Computed properties of TiSi3C4 (Cm)

TiSi3C4 was modelled from GeSi3C4 (Cm; itself made from Si by substitution) by replacing Ge by Ti.

Structure relaxed by r2SCAN in a DFT program. Relaxed separately: PBEsol and the machine-learned potential PET-OMAD-S.

Computing times, on virtual CPUs of a shared Intel Xeon (Granite Rapids) server
Method | k-points | One run
r2SCAN | 14×14×6 | 3.8 min on 2 CPUs
PBEsol | 14×14×6 | 2.7 min on 1 CPU
PET-OMAD-S | n/a | under 1 s on 1 CPU
One run is the wall time to compute the 8-atom cell from scratch, at fixed geometry with those k-points, plus any analysis of its bands, orbitals and charges, which differs between methods.

The cell's proportions changed by 32% as it relaxed. The formation energy's elemental references include diamond-cubic C. The density of states is a broadened average over interpolated bands, and can be 20% or more from the value at the Fermi level itself.

The crystal is monoclinic (Cm). Its primitive cell in extended XYZ format, in Å:
8
Lattice="4.6607 -1.3684 -0.4708 4.6607 1.3684 -0.4708 -1.6036 0 6.646" pbc="T T T"
C 5.334 0 3.67
C 4.427 0 4.799
C 6.858 0 3.704
C 2.89 0 4.748
Si 1.805 0 -0.095
Si 7.495 0 1.694
Si 4.114 0 0.047
Ti 0.679 0 2.353

At 0 K, PET-OMAD-S finds it unstable against strain. In r2SCAN it is unstable against its elements.

Property | r2SCAN | PBEsol | PET-OMAD-S
Formation energy (eV/atom) | 0.408 | 0.322 | 0.297
Volume per atom (Å³) | 10.34 | 10.14 | 10.15
Density of states at E_F (states/eV per atom) | 0.18 | 0.21 | n/a

It has no band gap in r2SCAN, and the states at the Fermi level are mainly Ti d, Si p and C p. The tight-binding model GFN1-xTB has no result, as it failed a test of convergence.